Relaxed structures: Mo2S2SeTe

In Mo2S2SeTe, one Se atom in 4 was replaced by Cl, As or Bi. All runs used one cell of 24 atoms, in which the atoms and the lattice relaxed.

Cl substituting for Se in Mo2S2SeTe (P3m1), 1 in 4, relaxed in r2SCAN+D3(BJ) (VASP):
{"group": "P3m1", "cell": {"a": 6.589, "c": 12.81}, "sites": [["Cl", "1c", "2/3", "1/3", 0.3783], ["Mo", "1a", 0, 0, 0.2508], ["Mo", "1c", "2/3", "1/3", 0.733], ["Mo", "3d", 0.0062, 0.5031, 0.2512], ["Mo", "3d", 0.1667, 0.3335, 0.733], ["S", "1a", 0, 0, 0.6175], ["S", "1c", "2/3", "1/3", 0.1365], ["S", "3d", 0.1681, 0.3362, 0.1343], ["S", "3d", 0.5001, 0.0002, 0.6174], ["Se", "3d", 0.1663, 0.3326, 0.3817], ["Te", "1a", 0, 0, 0.8826], ["Te", "3d", 0.5, 0, 0.8828]]}

Cl substituting for Se in Mo2S2SeTe (P3m1), 1 in 4, relaxed in rev-vdW-DF2 (VASP):
{"group": "P3m1", "cell": {"a": 6.575, "c": 12.802}, "sites": [["Cl", "1c", "2/3", "1/3", 0.3803], ["Mo", "1a", 0, 0, 0.2505], ["Mo", "1c", "2/3", "1/3", 0.7326], ["Mo", "3d", 0.0035, 0.5018, 0.251], ["Mo", "3d", 0.1667, 0.3333, 0.7326], ["S", "1a", 0, 0, 0.6159], ["S", "1c", "2/3", "1/3", 0.1339], ["S", "3d", 0.1684, 0.3368, 0.1327], ["S", "3d", 0.5001, 0.0001, 0.6157], ["Se", "3d", 0.1659, 0.3319, 0.3841], ["Te", "1a", 0, 0, 0.8846], ["Te", "3d", 0.5, 0.0001, 0.8846]]}

Cl substituting for Se in Mo2S2SeTe (P3m1), 1 in 4, relaxed in LDA (CP2K):
{"group": "P3m1", "cell": {"a": 6.5, "c": 12.534}, "sites": [["Cl", "1c", "2/3", "1/3", 0.3822], ["Mo", "1a", 0, 0, 0.2511], ["Mo", "1c", "2/3", "1/3", 0.7311], ["Mo", "3d", 0.0026, 0.5013, 0.2518], ["Mo", "3d", 0.1667, 0.3334, 0.7312], ["S", "1a", 0, 0, 0.6135], ["S", "1c", "2/3", "1/3", 0.1332], ["S", "3d", 0.1684, 0.3368, 0.1323], ["S", "3d", 0.5, 0.0001, 0.6133], ["Se", "3d", 0.1659, 0.3318, 0.3865], ["Te", "1a", 0, 0, 0.886], ["Te", "3d", 0.5, 0.0001, 0.886]]}

As substituting for Se in Mo2S2SeTe (P3m1), 1 in 4, relaxed in r2SCAN+D3(BJ) (VASP):
{"group": "P3m1", "cell": {"a": 6.604, "c": 12.636}, "sites": [["As", "1c", "2/3", "1/3", 0.3825], ["Mo", "1a", 0, 0, 0.251], ["Mo", "1c", "2/3", "1/3", 0.7338], ["Mo", "3d", 0.1668, 0.3337, 0.7328], ["Mo", "3d", 0.5002, 0.0005, 0.2496], ["S", "1a", 0, 0, 0.6176], ["S", "1c", "2/3", "1/3", 0.1323], ["S", "3d", 0.1652, 0.3305, 0.1325], ["S", "3d", 0.5009, 0.0018, 0.6174], ["Se", "3d", 0.1671, 0.3343, 0.3816], ["Te", "1a", 0, 0, 0.8849], ["Te", "3d", 0.0005, 0.5003, 0.8854]]}

As substituting for Se in Mo2S2SeTe (P3m1), 1 in 4, relaxed in rev-vdW-DF2 (VASP):
{"group": "P3m1", "cell": {"a": 6.606, "c": 12.624}, "sites": [["As", "1c", "2/3", "1/3", 0.3842], ["Mo", "1a", 0, 0, 0.2503], ["Mo", "1c", "2/3", "1/3", 0.7341], ["Mo", "3d", 0.1668, 0.3337, 0.7329], ["Mo", "3d", 0.5001, 0.0002, 0.249], ["S", "1a", 0, 0, 0.6166], ["S", "1c", "2/3", "1/3", 0.1307], ["S", "3d", 0.1653, 0.3306, 0.1307], ["S", "3d", 0.501, 0.0021, 0.6164], ["Se", "3d", 0.1671, 0.3343, 0.3827], ["Te", "1a", 0, 0, 0.8869], ["Te", "3d", 0.0005, 0.5003, 0.8875]]}

As substituting for Se in Mo2S2SeTe (P3m1), 1 in 4, relaxed in LDA (CP2K):
{"group": "P3m1", "cell": {"a": 6.532, "c": 12.372}, "sites": [["As", "1c", "2/3", "1/3", 0.3859], ["Mo", "1a", 0, 0, 0.2508], ["Mo", "1c", "2/3", "1/3", 0.7329], ["Mo", "3d", 0.1669, 0.3338, 0.7315], ["Mo", "3d", 0.5002, 0.0003, 0.2496], ["S", "1a", 0, 0, 0.6146], ["S", "1c", "2/3", "1/3", 0.1303], ["S", "3d", 0.1655, 0.331, 0.1302], ["S", "3d", 0.5013, 0.0025, 0.6143], ["Se", "3d", 0.1672, 0.3343, 0.3846], ["Te", "1a", 0, 0, 0.8882], ["Te", "3d", 0.0006, 0.5003, 0.8889]]}

Bi substituting for Se in Mo2S2SeTe (P3m1), 1 in 4, relaxed in r2SCAN+D3(BJ) (VASP) (doubtful: two programs disagree under rev-vdW-DF2):
{"group": "P3m1", "cell": {"a": 6.632, "c": 12.816}, "sites": [["Bi", "1c", "2/3", "1/3", 0.4038], ["Mo", "1a", 0, 0, 0.2443], ["Mo", "1c", "2/3", "1/3", 0.7379], ["Mo", "3d", 0.005, 0.5025, 0.2418], ["Mo", "3d", 0.1665, 0.333, 0.7373], ["S", "1a", 0, 0, 0.6227], ["S", "1c", "2/3", "1/3", 0.1321], ["S", "3d", 0.1649, 0.3299, 0.1278], ["S", "3d", 0.5001, 0.0002, 0.6236], ["Se", "3d", 0.1667, 0.3335, 0.3734], ["Te", "1a", 0, 0, 0.8867], ["Te", "3d", 0.0001, 0.5001, 0.887]]}

Bi substituting for Se in Mo2S2SeTe (P3m1), 1 in 4, relaxed in rev-vdW-DF2 (VASP) (doubtful: two programs disagree under rev-vdW-DF2):
{"group": "P3m1", "cell": {"a": 6.629, "c": 12.825}, "sites": [["Bi", "1c", "2/3", "1/3", 0.4059], ["Mo", "1a", 0, 0, 0.2438], ["Mo", "1c", "2/3", "1/3", 0.738], ["Mo", "3d", 0.004, 0.502, 0.2414], ["Mo", "3d", 0.1664, 0.3328, 0.7374], ["S", "1a", 0, 0, 0.6217], ["S", "1c", "2/3", "1/3", 0.1297], ["S", "3d", 0.1653, 0.3306, 0.1261], ["S", "3d", 0.5001, 0.0003, 0.6227], ["Se", "3d", 0.1667, 0.3335, 0.3744], ["Te", "1a", 0, 0, 0.8886], ["Te", "3d", 0.0001, 0.5001, 0.8887]]}

Bi substituting for Se in Mo2S2SeTe (P3m1), 1 in 4, relaxed in LDA (CP2K):
{"group": "P3m1", "cell": {"a": 6.565, "c": 12.554}, "sites": [["Bi", "1c", "2/3", "1/3", 0.4056], ["Mo", "1a", 0, 0, 0.2442], ["Mo", "1c", "2/3", "1/3", 0.7373], ["Mo", "3d", 0.0046, 0.5023, 0.2417], ["Mo", "3d", 0.1665, 0.3329, 0.7361], ["S", "1a", 0, 0, 0.62], ["S", "1c", "2/3", "1/3", 0.1296], ["S", "3d", 0.1653, 0.3307, 0.1255], ["S", "3d", 0.5005, 0.001, 0.6211], ["Se", "3d", 0.1671, 0.3341, 0.3761], ["Te", "1a", 0, 0, 0.8901], ["Te", "3d", 0.0003, 0.5002, 0.8905]]}
